Computed properties of Mn2CrB6 (P6/mmm)

Mn2CrB6 was built from V2CrB6 (P6/mmm) by replacing V by Mn.

The geometry is from PBEsol (VASP, 520 eV cutoff) under symmetry constraints. Single-point runs followed with r2SCAN+SOC (VASP).

Computing times, on virtual CPUs of a shared Intel Xeon server
Method | k-points | One run
PBEsol (VASP) | 7×7×10 | not given
r2SCAN+SOC (VASP) | 7×7×10 | not given
MS-PBEl (VASP) | 7×7×10 | not given
rSCAN (Quantum ESPRESSO) | 7×7×10 | 4.9 min on 6 CPUs
RPA@PBEsol (VASP) | n/a | not given
PBEsol+DMFT (w2dynamics) | 20×12×12 | not given
One run is the wall time to compute the 9-atom cell from scratch, at fixed geometry with those k-points, plus any analysis of its bands, orbitals and charges, which differs between methods. The RPA's time for a cell covers about twenty starts of its program, on the primitive cell and several k-meshes, which count as one run. DMFT's k-points and times are for primitive cells, which can have fewer atoms, and one run covers its bands and all the iterations of its loop.

The formation energy's elemental references include antiferromagnetic fcc Mn. The anisotropy is the energy with the spins across an axis, as a mean over such directions, less that with them along it. Here that axis is the crystal's main axis of symmetry. It is the spin-orbit part alone, with no dipolar or shape energy, for a perfectly ordered crystal at 0 K, from the magnetic force theorem on a finer k-mesh than the one listed (in the first method, 15×15×22). In tests on 17 metals, PBEsol gave the measured sign for 16, but came within a factor of two for only 10. The spins were started parallel, and another order may lie lower.

Property | Method and value
Formation energy (eV/atom) | PBEsol gives −0.342
Spin moment per atom (μB) | PBEsol gives 0.49, r2SCAN+SOC gives 0.70
Volume per atom (Å³) | PBEsol gives 7.37
Magnetocrystalline anisotropy (positive for an easy axis), in meV/atom | PBEsol gives −0.065

It has no band gap in PBEsol, and the states at the Fermi level are mainly Cr d and Mn d. Dynamical mean-field theory (PBEsol+DMFT in w2dynamics; U = 4.5 eV and J = 0.7 eV on Cr d; U = 6 eV and J = 0.76 eV on Mn d) describes the paramagnet at 600 K. Such results depend on U and J. The paramagnet is a bad metal, in which d electrons of Mn scatter too strongly to form quasiparticles, so it has no mass enhancement. It has unscreened d moments of up to 1.6 μB.

At 0 K, PBEsol finds no imaginary vibration at the zone centre. The RPA's numerical error is about 5 meV per atom in a crystal with a clear gap and 15 in one without (40 in a magnetic metal), or at times three times that, so it doesn't resolve smaller differences. Its formation energies count from magnetic elements whose own energies can be 0.1 to 0.2 eV per atom off. In RPA@PBEsol (VASP), at the PBEsol geometry and so with some strain energy, this crystal's formation energy from the elements is −0.253 eV/atom.

The crystal is hexagonal (P6/mmm). Its primitive cell in JSON:
{"lattice_angstrom": [[5.1587, 0.0, 0.0], [-2.5793, 4.4675, 0.0], [0.0, 0.0, 2.8762]], "species": ["B", "B", "B", "B", "B", "B", "Mn", "Mn", "Cr"], "fractional": [[0.334, 0.0, 0.5], [0.666, 0.0, 0.5], [0.334, 0.334, 0.5], [0.666, 0.666, 0.5], [0.0, 0.334, 0.5], [0.0, 0.666, 0.5], [0.3333, 0.6667, 0.0], [0.6667, 0.3333, 0.0], [0.0, 0.0, 0.0]]}